Relaxed structures: TaSbO5

One point defect at a time was put into TaSbO5: O vacancy (next to 1 Sb and 2 Ta); Ta-on-Sb antisite; Ta vacancy. The perfect cell has 28 atoms. Its lattice was held, and the atoms relaxed.

A neutral O vacancy (next to 1 Sb and 2 Ta) in TaSbO5 (C2/m), 28-atom cell, relaxed in PBE (VASP):
27
Lattice="0 7.7181 0 -7.8248 0 0.0467 2.0194 3.8591 6.539" pbc="T T T"
O -6.869 3.859 0.756
O -6.84 7.718 0.842
O -2.992 7.718 0.792
O -0.969 1.955 1.191
O -0.969 5.763 1.191
Sb -1.003 7.718 1.281
O -4.942 1.923 1.374
O -2.906 3.859 1.441
O -4.942 5.796 1.374
Ta -4.868 7.718 1.427
Sb -4.875 3.859 1.469
Ta -0.98 3.859 1.502
O -1.2 7.718 3.182
O -0.605 3.859 3.293
O -4.623 7.718 3.305
O -5.261 3.859 3.365
Sb -0.544 7.718 5.032
O -1.042 5.758 5.115
O -1.042 9.678 5.115
Ta -1.006 3.859 5.194
Ta -4.456 7.718 5.241
Sb -4.905 3.859 5.261
O -4.928 5.855 5.256
O -4.928 9.581 5.256
O -2.949 3.859 5.676
O 0.98 3.859 5.756
O -2.66 7.718 5.816

A neutral Ta-on-Sb antisite in TaSbO5 (C2/m), 28-atom cell, relaxed in PBE (VASP):
28
Lattice="0 7.7181 0 -7.8248 0 0.0467 2.0194 3.8591 6.539" pbc="T T T"
O -6.817 7.718 0.833
O -6.852 3.859 0.888
O -2.914 3.859 0.862
O -2.943 7.718 0.865
O -0.961 1.933 1.347
O -0.961 5.785 1.347
Sb -0.967 7.718 1.301
O -4.883 1.919 1.356
Sb -4.877 3.859 1.368
Ta -0.976 3.859 1.361
O -4.883 5.799 1.356
Ta -4.848 7.718 1.423
O -4.917 3.859 3.307
O -0.977 3.859 3.276
O -4.845 7.718 3.319
O -0.957 7.718 3.277
Sb -4.839 3.859 5.236
Ta -0.973 3.859 5.169
O -0.892 5.787 5.241
Ta -4.852 7.718 5.24
Ta -0.915 7.718 5.16
O -0.892 9.65 5.241
O -4.829 5.797 5.26
O -4.829 9.639 5.26
O -2.864 3.859 5.704
O 1.017 3.859 5.74
O 1.038 7.718 5.694
O -2.868 7.718 5.768

A neutral Ta vacancy in TaSbO5 (C2/m), 28-atom cell, spin-polarized, relaxed in PBE (VASP):
27
Lattice="0 7.7181 0 -7.8248 0 0.0467 2.0194 3.8591 6.539" pbc="T T T"
O -6.839 7.718 0.824
O -2.938 7.718 0.82
O -2.915 3.859 0.874
Ta -0.824 3.859 1.24
O -0.966 1.921 1.337
Sb -4.858 3.859 1.297
O -0.966 5.797 1.337
Sb -0.994 7.718 1.311
O -4.872 1.912 1.424
O -6.799 3.859 1.35
O -4.872 5.806 1.424
Ta -4.847 7.718 1.453
O -1.14 3.859 3.225
O -4.663 3.859 3.298
O -4.877 7.718 3.295
O -0.976 7.718 3.276
Ta -1.005 3.859 5.081
O -0.904 5.777 5.145
O -0.904 9.659 5.145
Sb -4.837 3.859 5.243
O -4.861 5.844 5.186
O -4.861 9.592 5.186
Sb -0.936 7.718 5.275
O -2.876 3.859 5.682
O 1.005 3.859 5.698
O -2.874 7.718 5.792
O 0.994 7.718 5.773
